Crystal record: MnCo3 (R-3m)

This crystal was derived from MnFe3 (R-3m; itself made from Fe by substitution) by replacing Fe by Co.

Method
PBEsol: plane-wave DFT (VASP), gave the structure
PET-OMat-S: machine-learned potential, relaxed for itself
r2SCAN: meta-GGA DFT (VASP), at the PBEsol geometry

Computing times, on virtual CPUs of a shared server
Method | k-points | One run
PBEsol (VASP) | 17×17×17 | 2.5 min on 6 CPUs
r2SCAN (VASP) | 17×17×17 | 9.8 min on 6 CPUs
PET-OMat-S | n/a | under 1 s on 1 CPU
One run is the wall time to compute the 4-atom cell from scratch, at fixed geometry with those k-points, plus any analysis of its bands, orbitals and charges, which differs between methods.

The density of states is a broadened average over interpolated bands, and can be 20% or more from the value at the Fermi level itself. The formation energy's elemental references include antiferromagnetic fcc Mn. The Fermi velocity is from interpolated bands, which at times puts it 10 to 20% too low. The spins were started parallel, and another order may lie lower.

Structure
The crystal is trigonal (R-3m). Its primitive cell in extended XYZ format, in Å:
4
Lattice="0 0 2.4299 3.9419 2.2759 0.81 -3.9419 2.2759 0.81" pbc="T T T"
Mn 0 0 1.215
Co 0 2.276 2.025
Co -1.971 1.138 0.405
Co 1.971 1.138 0.405

Properties
Formation energy (eV/atom): PBEsol gives 0.115, PET-OMat-S gives 0.067
Spin moment per atom (μB): PBEsol gives 1.97, r2SCAN gives 2.21
Volume per atom (Å³): PBEsol gives 10.90, PET-OMat-S gives 11.42
Bulk modulus (GPa): PET-OMat-S gives 155
Density of states at E_F (states/eV per atom): PBEsol gives 1.27, r2SCAN gives 0.58
Mean Fermi velocity (10⁵ m/s): PBEsol gives 2.6, r2SCAN gives 4.8

It has no band gap in PBEsol, and the states at the Fermi level are mainly Co d and Mn d.

Experiment
A sample of this composition has been made, with a cell that fits Im-3m (quoted by Kunimatsu et al., 2020).

Stability
At 0 K, PET-OMat-S finds no imaginary vibration in a supercell of 64 atoms. In PBEsol it is unstable against its elements.